Computed properties of CaHgIn10 (P6/mmm)

CaHgIn10 was built from CaCdZn10 (P6/mmm; itself made from CaZn5 by substitution) by replacing Zn by In, then replacing Cd by Hg.

The geometry is from PBE (VASP, 450 eV cutoff) under symmetry constraints. Values from the machine-learned potential PET-OMAD-S and r2SCAN (VASP) follow a separate relaxation.

Computing times, on virtual CPUs of a shared server
Method | k-points | One run
PBE (VASP) | 6×6×3 | 2.5 min on 2 CPUs
r2SCAN (VASP) | 6×6×3 | 2 min on 16 CPUs
PET-OMAD-S | n/a | under 1 s on 1 CPU
One run is the wall time to compute the 12-atom cell from scratch, at fixed geometry with those k-points, plus any analysis of its bands, orbitals and charges, which differs between methods.

A machine-learned potential finds that this structure, once disturbed, distorts and gains at least 93 meV per atom. The density of states is a broadened average over interpolated bands, and can be 20% or more from the value at the Fermi level itself.

Property | Method and value
Formation energy (eV/atom) | PBE gives 0.011, PET-OMAD-S gives 0.022
Volume per atom (Å³) | PBE gives 30.15, PET-OMAD-S gives 28.03, r2SCAN gives 28.75
Density of states within 0.4 eV of E_F (states/eV per atom) | PBE gives 0.52, r2SCAN gives 0.46

It has no band gap in PBE, and the states at the Fermi level are mainly In p and In s.

At 0 K, PET-OMAD-S finds it unstable, with imaginary vibration at the zone centre (down to 44i cm⁻¹).

{"space_group": "P6/mmm (No. 191)", "abc_angstrom": [6.127, 6.127, 11.128], "angles": [90, 90, 120], "sites": [["Ca", "1b", 0, 0, 0.5], ["In", "6i", 0, 0.5, 0.2543], ["In", "2c", 0.3333, 0.6667, 0], ["In", "2d", 0.3333, 0.6667, 0.5], ["Hg", "1a", 0, 0, 0]]}